Relaxed structures: SrN

In SrN, a fraction x of the N atoms was replaced by P. Every composition used one cell of 8 atoms with 4 of these sites, and the atoms and the lattice relaxed.

SrN (C2/m), relaxed in SOGGA (VASP):
{"group": "C2/m", "cell": {"a": 13.372, "b": 3.722, "c": 6.669, "beta": 94.52}, "sites": [["N", "4i", 0.0228, 0.5, 0.5829], ["N", "4i", 0.2481, 0.5, 0.2491], ["Sr", "4i", 0.1463, 0, 0.4063], ["Sr", "4i", 0.1505, 0.5, 0.893]]}

SrN (C2/m), relaxed in r2SCAN+SOC (our DFT code):
{"group": "C2/m", "cell": {"a": 13.573, "b": 3.768, "c": 6.731, "beta": 94.82}, "sites": [["N", "4i", 0.023, 0.5, 0.581], ["N", "4i", 0.2466, 0.5, 0.2492], ["Sr", "4i", 0.1467, 0, 0.4062], ["Sr", "4i", 0.1525, 0.5, 0.8908]]}

SrN (C2/m), relaxed in HSE06 (our DFT code):
{"group": "C2/m", "cell": {"a": 13.802, "b": 3.776, "c": 6.703, "beta": 95.27}, "sites": [["N", "4i", 0.0233, 0.5, 0.5787], ["N", "4i", 0.2465, 0.5, 0.25], ["Sr", "4i", 0.1498, 0, 0.4028], ["Sr", "4i", 0.1541, 0.5, 0.8909]]}

SrN (C2/m), relaxed in HISS (our DFT code):
{"group": "C2/m", "cell": {"a": 13.677, "b": 3.769, "c": 6.709, "beta": 95.52}, "sites": [["N", "4i", 0.0253, 0.5, 0.5779], ["N", "4i", 0.2492, 0, 0.7505], ["Sr", "4i", 0.1494, 0, 0.4029], ["Sr", "4i", 0.1546, 0.5, 0.8882]]}

Sr4PN3 (Cm), relaxed in PBEsol (our DFT code):
{"group": "Cm", "cell": {"a": 13.279, "b": 3.952, "c": 7.334, "beta": 98.62}, "sites": [["N", "2a", 0.0191, 0.5, 0.5747], ["N", "2a", 0.2602, 0, 0.7536], ["N", "2a", 0.4691, 0, 0.4209], ["P", "2a", 0.2389, 0.5, 0.2463], ["Sr", "2a", 0.1325, 0, 0.4351], ["Sr", "2a", 0.1556, 0.5, 0.8558], ["Sr", "2a", 0.3608, 0.5, 0.6173], ["Sr", "2a", 0.3638, 0, 0.0963]]}

Sr4PN3 (Cm), relaxed in r2SCAN+SOC (our DFT code):
{"group": "Cm", "cell": {"a": 13.532, "b": 4.027, "c": 7.377, "beta": 98.41}, "sites": [["N", "2a", 0.0202, 0.5, 0.5743], ["N", "2a", 0.2605, 0, 0.7527], ["N", "2a", 0.4708, 0, 0.4233], ["P", "2a", 0.2376, 0.5, 0.2461], ["Sr", "2a", 0.1338, 0, 0.4345], ["Sr", "2a", 0.1569, 0.5, 0.8554], ["Sr", "2a", 0.3597, 0.5, 0.6162], ["Sr", "2a", 0.3605, 0, 0.0975]]}

Sr4PN3 (Cm), relaxed in HSE06 (our DFT code):
{"group": "Cm", "cell": {"a": 13.846, "b": 4.055, "c": 7.317, "beta": 98.25}, "sites": [["N", "2a", 0.0212, 0.5, 0.5686], ["N", "2a", 0.2579, 0, 0.7516], ["N", "2a", 0.4733, 0, 0.4217], ["P", "2a", 0.241, 0.5, 0.2487], ["Sr", "2a", 0.1395, 0, 0.4327], ["Sr", "2a", 0.1549, 0.5, 0.8601], ["Sr", "2a", 0.3546, 0.5, 0.6238], ["Sr", "2a", 0.3576, 0, 0.0928]]}

Sr4PN3 (Cm), relaxed in HISS (our DFT code) (doubtful: it relaxed to a cell whose proportions differ from the given one's by over 8%):
{"group": "Cm", "cell": {"a": 12.748, "b": 4.129, "c": 7.439, "beta": 99.39}, "sites": [["N", "2a", 0.0144, 0.5, 0.5846], ["N", "2a", 0.2703, 0, 0.7563], ["N", "2a", 0.478, 0, 0.422], ["P", "2a", 0.222, 0.5, 0.2395], ["Sr", "2a", 0.1228, 0, 0.4397], ["Sr", "2a", 0.1647, 0.5, 0.8445], ["Sr", "2a", 0.3582, 0, 0.1101], ["Sr", "2a", 0.3695, 0.5, 0.6032]]}

Sr2PN (Cm), unstable to distortion according to a learned potential, relaxed in PBEsol (our DFT code):
{"group": "Cm", "cell": {"a": 15.205, "b": 3.743, "c": 7.195, "beta": 93.66}, "sites": [["N", "2a", 0.2855, 0, 0.7894], ["N", "2a", 0.4672, 0, 0.4182], ["P", "2a", 0.014, 0.5, 0.6319], ["P", "2a", 0.2323, 0.5, 0.2491], ["Sr", "2a", 0.0982, 0, 0.3717], ["Sr", "2a", 0.1861, 0.5, 0.8483], ["Sr", "2a", 0.3525, 0.5, 0.5915], ["Sr", "2a", 0.3643, 0, 0.0999]]}

Sr2PN (Cm), unstable to distortion according to a learned potential, relaxed in SOGGA (VASP):
{"group": "Cm", "cell": {"a": 15.105, "b": 3.743, "c": 7.19, "beta": 93.14}, "sites": [["N", "2a", 0.2843, 0, 0.788], ["N", "2a", 0.4672, 0, 0.42], ["P", "2a", 0.013, 0.5, 0.6338], ["P", "2a", 0.2336, 0.5, 0.2477], ["Sr", "2a", 0.0999, 0, 0.3753], ["Sr", "2a", 0.1843, 0.5, 0.8509], ["Sr", "2a", 0.3517, 0.5, 0.5888], ["Sr", "2a", 0.366, 0, 0.0955]]}

Sr2PN (Cm), unstable to distortion according to a learned potential, relaxed in r2SCAN+SOC (our DFT code):
{"group": "Cm", "cell": {"a": 15.314, "b": 3.837, "c": 7.31, "beta": 94.37}, "sites": [["N", "2a", 0.2853, 0, 0.7883], ["N", "2a", 0.4672, 0, 0.4169], ["P", "2a", 0.0146, 0.5, 0.6257], ["P", "2a", 0.2311, 0.5, 0.2486], ["Sr", "2a", 0.1015, 0, 0.3732], ["Sr", "2a", 0.187, 0.5, 0.848], ["Sr", "2a", 0.3525, 0.5, 0.5938], ["Sr", "2a", 0.3607, 0, 0.1053]]}

Sr2PN (Cm), unstable to distortion according to a learned potential, relaxed in HSE06 (our DFT code):
{"group": "Cm", "cell": {"a": 15.298, "b": 3.844, "c": 7.327, "beta": 94.77}, "sites": [["N", "2a", 0.2853, 0, 0.7878], ["N", "2a", 0.4687, 0, 0.4151], ["P", "2a", 0.0146, 0.5, 0.6226], ["P", "2a", 0.2306, 0.5, 0.2483], ["Sr", "2a", 0.1036, 0, 0.3737], ["Sr", "2a", 0.1874, 0.5, 0.8494], ["Sr", "2a", 0.3511, 0.5, 0.5957], ["Sr", "2a", 0.3587, 0, 0.1074]]}

Sr2PN (Cm), unstable to distortion according to a learned potential, relaxed in HISS (our DFT code) (doubtful: it relaxed to a cell whose proportions differ from the given one's by over 8%):
{"group": "Cm", "cell": {"a": 16.076, "b": 3.646, "c": 7.335, "beta": 97.83}, "sites": [["N", "2a", 0.2916, 0, 0.7987], ["N", "2a", 0.4684, 0, 0.4036], ["P", "2a", 0.017, 0.5, 0.6143], ["P", "2a", 0.2264, 0.5, 0.2548], ["Sr", "2a", 0.09, 0, 0.3593], ["Sr", "2a", 0.1929, 0.5, 0.8338], ["Sr", "2a", 0.3568, 0.5, 0.6169], ["Sr", "2a", 0.3569, 0, 0.1187]]}

Sr4P3N (Cm), relaxed in PBEsol (our DFT code):
{"group": "Cm", "cell": {"a": 13.753, "b": 4.342, "c": 7.976, "beta": 95.5}, "sites": [["N", "2a", 0.4687, 0, 0.4101], ["P", "2a", 0.0143, 0.5, 0.605], ["P", "2a", 0.2291, 0.5, 0.2398], ["P", "2a", 0.2794, 0, 0.7542], ["Sr", "2a", 0.125, 0, 0.4141], ["Sr", "2a", 0.1637, 0.5, 0.8831], ["Sr", "2a", 0.3594, 0, 0.1384], ["Sr", "2a", 0.3604, 0.5, 0.5553]]}

Sr4P3N (Cm), relaxed in r2SCAN+SOC (our DFT code):
{"group": "Cm", "cell": {"a": 14.294, "b": 4.406, "c": 8.005, "beta": 96.32}, "sites": [["N", "2a", 0.4666, 0, 0.4077], ["P", "2a", 0.0174, 0.5, 0.5967], ["P", "2a", 0.2302, 0.5, 0.2429], ["P", "2a", 0.2754, 0, 0.7543], ["Sr", "2a", 0.1303, 0, 0.4145], ["Sr", "2a", 0.164, 0.5, 0.8817], ["Sr", "2a", 0.3544, 0, 0.1384], ["Sr", "2a", 0.3618, 0.5, 0.5637]]}

Sr4P3N (Cm), relaxed in HSE06 (our DFT code):
{"group": "Cm", "cell": {"a": 14.527, "b": 4.395, "c": 7.951, "beta": 96.54}, "sites": [["N", "2a", 0.4642, 0, 0.4081], ["P", "2a", 0.018, 0.5, 0.5934], ["P", "2a", 0.2312, 0.5, 0.2435], ["P", "2a", 0.2741, 0, 0.7542], ["Sr", "2a", 0.1348, 0, 0.4148], ["Sr", "2a", 0.1644, 0.5, 0.8808], ["Sr", "2a", 0.3524, 0, 0.1382], ["Sr", "2a", 0.361, 0.5, 0.5669]]}

SrP (C2/m), relaxed in SOGGA (VASP):
{"group": "C2/m", "cell": {"a": 14.963, "b": 4.41, "c": 7.347, "beta": 101.81}, "sites": [["P", "4i", 0.0088, 0.5, 0.6454], ["P", "4i", 0.2453, 0, 0.2403], ["Sr", "4i", 0.1411, 0.5, 0.0401], ["Sr", "4i", 0.1423, 0, 0.5413]]}

SrP (C2/m), relaxed in r2SCAN+SOC (our DFT code):
{"group": "C2/m", "cell": {"a": 15.333, "b": 4.488, "c": 7.462, "beta": 102.17}, "sites": [["P", "4i", 0.0081, 0.5, 0.643], ["P", "4i", 0.2424, 0, 0.2401], ["Sr", "4i", 0.1435, 0.5, 0.0362], ["Sr", "4i", 0.1438, 0, 0.5429]]}

SrP (C2/m), relaxed in HSE06 (our DFT code):
{"group": "C2/m", "cell": {"a": 15.554, "b": 4.44, "c": 7.555, "beta": 103.56}, "sites": [["P", "4i", 0.0106, 0.5, 0.6407], ["P", "4i", 0.2425, 0, 0.2411], ["Sr", "4i", 0.1453, 0, 0.5371], ["Sr", "4i", 0.1462, 0.5, 0.0288]]}

SrP (C2/m), relaxed in HISS (our DFT code):
{"group": "C2/m", "cell": {"a": 15.601, "b": 4.435, "c": 7.589, "beta": 104.21}, "sites": [["P", "4i", 0.0119, 0.5, 0.639], ["P", "4i", 0.2419, 0, 0.2412], ["Sr", "4i", 0.146, 0, 0.5354], ["Sr", "4i", 0.1469, 0.5, 0.0255]]}
